Hf2AsP (R3m)

The starting structure is a calculated one from the Alexandria database (agm005120798).

PBEsol: plane-wave DFT (our DFT code), gave the structure
MACE-MPA-0: machine-learned potential, relaxed for itself
r2SCAN: meta-GGA DFT (our DFT code), relaxed for itself

Computing times, on virtual CPUs of a shared AMD EPYC server
Method | k-points | One run
PBEsol (our DFT code) | 13×13×13 | 86 s on 1 CPU
r2SCAN (our DFT code) | 13×13×13 | 2.2 min on 1 CPU
TASK (VASP) | 13×13×13 | not given
HSE06 (our DFT code) | 11×11×11 | 74 s on 12 CPUs
HSE12s (our DFT code) | 11×11×11 | 66 s on 12 CPUs
MACE-MPA-0 | n/a | under 1 s on 1 CPU
One run is the wall time to compute the 4-atom cell from scratch, at fixed geometry with those k-points, plus any analysis of its bands, orbitals and charges, which differs between methods.

The formation energy's elemental references include orthorhombic P. The density of states is a broadened average over interpolated bands, and can be 20% or more from the value at the Fermi level itself.

data_Hf2AsP
_symmetry_space_group_name_H-M 'R3m'
_symmetry_Int_Tables_number 160
_cell_length_a 3.644
_cell_length_b 3.644
_cell_length_c 19.094
_cell_angle_alpha 90
_cell_angle_beta 90
_cell_angle_gamma 120
loop_
_atom_site_label
_atom_site_fract_x
_atom_site_fract_y
_atom_site_fract_z
P1 0 0 0.5927
As1 0 0 0.4243
Hf1 0 0 0.0001
Hf2 0 0 0.1836

Formation energy (eV/atom): PBEsol gives −1.229, MACE-MPA-0 gives −1.153, r2SCAN gives −1.301
Volume per atom (Å³): PBEsol gives 18.30, MACE-MPA-0 gives 18.83, r2SCAN gives 18.75
Bulk modulus (GPa): PBEsol gives 145, MACE-MPA-0 gives 131
Density of states at E_F (states/eV per atom): PBEsol gives 0.14, r2SCAN gives 0.13
Shear modulus (GPa): PBEsol gives 85, MACE-MPA-0 gives 83
Debye temperature from elasticity (K): PBEsol gives 358, MACE-MPA-0 gives 353
Highest phonon at Γ (cm⁻¹): PBEsol gives 386, MACE-MPA-0 gives 299

It has no band gap in PBEsol, and the states at the Fermi level are mainly Hf d. It has none in HSE06 or HSE12s either.

At 0 K, PBEsol finds no imaginary vibration in a supercell of 256 atoms.